Relaxed structures: Ti2WPt3

Hydrostatic pressure was applied to Ti2WPt3. The atoms and the lattice relaxed at each pressure.

Ti2WPt3 (P3m1), spin-polarized, unstable to distortion according to a learned potential, relaxed in PBEsol (VASP):
{"group": "P3m1", "cell": {"a": 2.798, "c": 13.51}, "sites": [["Pt", "1b", "1/3", "2/3", 0.4213], ["Pt", "1c", "2/3", "1/3", 0.2422], ["Pt", "1c", "2/3", "1/3", 0.9204], ["Ti", "1b", "1/3", "2/3", 0.0847], ["Ti", "1c", "2/3", "1/3", 0.578], ["W", "1b", "1/3", "2/3", 0.7534]]}

Ti2WPt3 (P3m1), spin-polarized, unstable to distortion according to a learned potential, relaxed in r2SCAN (VASP) (doubtful):
{"group": "P3m1", "cell": {"a": 2.841, "c": 13.473}, "sites": [["Pt", "1b", "1/3", "2/3", 0.4212], ["Pt", "1c", "2/3", "1/3", 0.2406], ["Pt", "1c", "2/3", "1/3", 0.9221], ["Ti", "1b", "1/3", "2/3", 0.0847], ["Ti", "1c", "2/3", "1/3", 0.5776], ["W", "1b", "1/3", "2/3", 0.7539]]}

Ti2WPt3 (P3m1), at 3 GPa, spin-polarized, relaxed in PBEsol (VASP):
{"group": "P3m1", "cell": {"a": 2.784, "c": 13.47}, "sites": [["Pt", "1b", "1/3", "2/3", 0.4211], ["Pt", "1c", "2/3", "1/3", 0.2425], ["Pt", "1c", "2/3", "1/3", 0.9205], ["Ti", "1b", "1/3", "2/3", 0.0847], ["Ti", "1c", "2/3", "1/3", 0.578], ["W", "1b", "1/3", "2/3", 0.7532]]}

Ti2WPt3 (P3m1), at 3 GPa, spin-polarized, relaxed in r2SCAN (VASP) (doubtful):
{"group": "P3m1", "cell": {"a": 2.827, "c": 13.424}, "sites": [["Pt", "1b", "1/3", "2/3", 0.4209], ["Pt", "1c", "2/3", "1/3", 0.241], ["Pt", "1c", "2/3", "1/3", 0.9222], ["Ti", "1b", "1/3", "2/3", 0.0847], ["Ti", "1c", "2/3", "1/3", 0.5776], ["W", "1b", "1/3", "2/3", 0.7537]]}

Ti2WPt3 (P3m1), at 6 GPa, spin-polarized, relaxed in PBEsol (VASP):
{"group": "P3m1", "cell": {"a": 2.771, "c": 13.431}, "sites": [["Pt", "1b", "1/3", "2/3", 0.4209], ["Pt", "1c", "2/3", "1/3", 0.2427], ["Pt", "1c", "2/3", "1/3", 0.9206], ["Ti", "1b", "1/3", "2/3", 0.0847], ["Ti", "1c", "2/3", "1/3", 0.578], ["W", "1b", "1/3", "2/3", 0.753]]}

Ti2WPt3 (P3m1), at 6 GPa, spin-polarized, relaxed in r2SCAN (VASP) (doubtful):
{"group": "P3m1", "cell": {"a": 2.814, "c": 13.379}, "sites": [["Pt", "1b", "1/3", "2/3", 0.4207], ["Pt", "1c", "2/3", "1/3", 0.2413], ["Pt", "1c", "2/3", "1/3", 0.9223], ["Ti", "1b", "1/3", "2/3", 0.0847], ["Ti", "1c", "2/3", "1/3", 0.5776], ["W", "1b", "1/3", "2/3", 0.7535]]}

Ti2WPt3 (P3m1), at 9 GPa, spin-polarized, relaxed in PBEsol (VASP):
{"group": "P3m1", "cell": {"a": 2.76, "c": 13.393}, "sites": [["Pt", "1b", "1/3", "2/3", 0.4207], ["Pt", "1c", "2/3", "1/3", 0.2429], ["Pt", "1c", "2/3", "1/3", 0.9207], ["Ti", "1b", "1/3", "2/3", 0.0847], ["Ti", "1c", "2/3", "1/3", 0.578], ["W", "1b", "1/3", "2/3", 0.7529]]}

Ti2WPt3 (P3m1), at 9 GPa, spin-polarized, relaxed in r2SCAN (VASP) (doubtful):
{"group": "P3m1", "cell": {"a": 2.802, "c": 13.338}, "sites": [["Pt", "1b", "1/3", "2/3", 0.4205], ["Pt", "1c", "2/3", "1/3", 0.2415], ["Pt", "1c", "2/3", "1/3", 0.9223], ["Ti", "1b", "1/3", "2/3", 0.0848], ["Ti", "1c", "2/3", "1/3", 0.5776], ["W", "1b", "1/3", "2/3", 0.7533]]}

Ti2WPt3 (P3m1), at 12 GPa, spin-polarized, relaxed in PBEsol (VASP):
{"group": "P3m1", "cell": {"a": 2.748, "c": 13.357}, "sites": [["Pt", "1b", "1/3", "2/3", 0.4206], ["Pt", "1c", "2/3", "1/3", 0.2431], ["Pt", "1c", "2/3", "1/3", 0.9208], ["Ti", "1b", "1/3", "2/3", 0.0848], ["Ti", "1c", "2/3", "1/3", 0.5781], ["W", "1b", "1/3", "2/3", 0.7527]]}

Ti2WPt3 (P3m1), at 12 GPa, spin-polarized, relaxed in r2SCAN (VASP) (doubtful):
{"group": "P3m1", "cell": {"a": 2.79, "c": 13.3}, "sites": [["Pt", "1b", "1/3", "2/3", 0.4204], ["Pt", "1c", "2/3", "1/3", 0.2418], ["Pt", "1c", "2/3", "1/3", 0.9223], ["Ti", "1b", "1/3", "2/3", 0.0848], ["Ti", "1c", "2/3", "1/3", 0.5777], ["W", "1b", "1/3", "2/3", 0.7532]]}
